Crystal record: SnZrSSe3 (P21/m)

This crystal was derived from SnGeSSe3 (P21/m; itself made from SnSe2 by substitution) by replacing Ge by Zr.

We optimised the atoms and lattice with plane-wave HSE06+D3 in VASP, keeping the symmetry. For comparison we relaxed it with r2SCAN+D3(BJ) (VASP) and the machine-learned potential PET-OMAD-S+D3(BJ).

Computing times, on virtual CPUs of a shared Intel Xeon server
Method | k-points | One run
HSE06+D3 (VASP) | 2×4×1 | 17 min on 4 CPUs
r2SCAN+D3(BJ) (VASP) | 5×8×2 | 6.8 min on 2 CPUs
r2SCAN (VASP) | 5×8×2 | 16 min on 2 CPUs
MVS (VASP) | 5×8×2 | 7.3 min on 2 CPUs
HSE12 (VASP) | 3×4×1 | 11 min on 6 CPUs
PET-OMAD-S+D3(BJ) | n/a | under 1 s on 1 CPU
One run is the wall time to compute the 12-atom cell from scratch, at fixed geometry with those k-points, plus any analysis of its bands, orbitals and charges, which differs between methods. Semilocal runs correct the energies, forces and stresses of HSE06+D3 (VASP) for a coarse k-mesh, and a single run's time leaves them out.

The formation energy's elemental references include the S8 molecule. HSE06+D3 (VASP): In tests on layered crystals, this functional mostly had a layer's own lattice within 1%, but put the layers 2 to 3% too far apart. The HSE06+D3 k-mesh is coarse, which can put its gap about 0.1 eV off.

data_SnZrSSe3
_symmetry_space_group_name_H-M 'P21/m'
_symmetry_Int_Tables_number 11
_cell_length_a 6.294
_cell_length_b 3.758
_cell_length_c 13.019
_cell_angle_alpha 90
_cell_angle_beta 90.79
_cell_angle_gamma 90
loop_
_atom_site_label
_atom_site_fract_x
_atom_site_fract_y
_atom_site_fract_z
S1 0.2137 0.75 0.211
Zr1 0.0155 0.25 0.6249
Se1 0.2517 0.25 0.9627
Se2 0.2446 0.25 0.4533
Se3 0.7328 0.25 0.2913
Sn1 0.9935 0.25 0.1265

Property | HSE06+D3 | r2SCAN+D3(BJ) | PET-OMAD-S+D3(BJ)
Band gap (eV) | 1.29 | 0.71 | n/a
Formation energy (eV/atom) | n/a | −1.023 | −0.877
Volume per atom (Å³) | 25.66 | 25.30 | 22.73
Bulk modulus (GPa) | n/a | n/a | 43
Harmonic-mean electron mass (m_e) | n/a | 0.804 | n/a

In HSE06+D3 the gap is indirect. Rev-vdW-DF2 in the program VASP disagrees on the band gap, giving 0.26 eV. Local-orbital LDA in the program GPAW disagrees on the band gap, giving 0.38 eV.

At 0 K, PET-OMAD-S+D3(BJ) finds no imaginary vibration in a supercell of 48 atoms.